Relaxed structures: SrCu2O3

In SrCu2O3, a fraction x of the Sr atoms was replaced by Ba. Every composition used one cell of 12 atoms with 2 of these sites, and the atoms and the lattice relaxed.

SrCu2O3 (Cmmm), relaxed in LDA (SIESTA):
{"group": "Cmmm", "cell": {"a": 3.89, "b": 11.366, "c": 3.437}, "sites": [["Cu", "4j", 0, 0.3348, 0.5], ["O", "2c", 0, 0.5, 0.5], ["O", "4j", 0, 0.1693, 0.5], ["Sr", "2a", 0, 0, 0]]}

BaSrCu4O6 (C2/m), relaxed in PBEsol (our DFT code):
{"group": "C2/m", "cell": {"a": 7.894, "b": 7.372, "c": 6.045, "beta": 109.06}, "sites": [["Ba", "2a", 0, 0, 0], ["Cu", "8j", 0.1677, 0.2543, 0.6712], ["O", "4e", 0.25, 0.25, 0], ["O", "8j", 0.0863, 0.2623, 0.3441], ["Sr", "2b", 0, 0.5, 0]]}

BaSrCu4O6 (C2/m), relaxed in HSE06 (our DFT code):
{"group": "C2/m", "cell": {"a": 7.992, "b": 7.442, "c": 6.058, "beta": 109.26}, "sites": [["Ba", "2a", 0, 0, 0], ["Cu", "8j", 0.1674, 0.2538, 0.67], ["O", "4e", 0.25, 0.25, 0], ["O", "8j", 0.086, 0.2615, 0.3433], ["Sr", "2b", 0, 0.5, 0]]}

BaSrCu4O6 (C2/m), relaxed in LDA (SIESTA):
{"group": "C2/m", "cell": {"a": 7.839, "b": 7.28, "c": 6.022, "beta": 109.0}, "sites": [["Ba", "2a", 0, 0, 0], ["Cu", "8j", 0.1676, 0.2544, 0.6709], ["O", "4e", 0.25, 0.25, 0], ["O", "8j", 0.0858, 0.2628, 0.3425], ["Sr", "2b", 0, 0.5, 0]]}

BaCu2O3 (started in Cmmm), relaxed in HSE06 (our DFT code):
{"group": "P2/m", "cell": {"a": 4.019, "b": 3.89, "c": 6.085, "beta": 109.28}, "sites": [["Ba", "1a", 0, 0, 0], ["Cu", "2n", 0.3358, 0.5, 0.6711], ["O", "1e", 0.5, 0.5, 0], ["O", "2n", 0.1733, 0.5, 0.3467]]}

BaCu2O3 (started in Cmmm), relaxed in LDA (SIESTA):
{"group": "P2/m", "cell": {"a": 3.94, "b": 3.819, "c": 6.048, "beta": 109.0}, "sites": [["Ba", "1a", 0, 0, 0], ["Cu", "2n", 0.3363, 0.5, 0.6725], ["O", "1e", 0.5, 0.5, 0], ["O", "2n", 0.1733, 0.5, 0.3466]]}
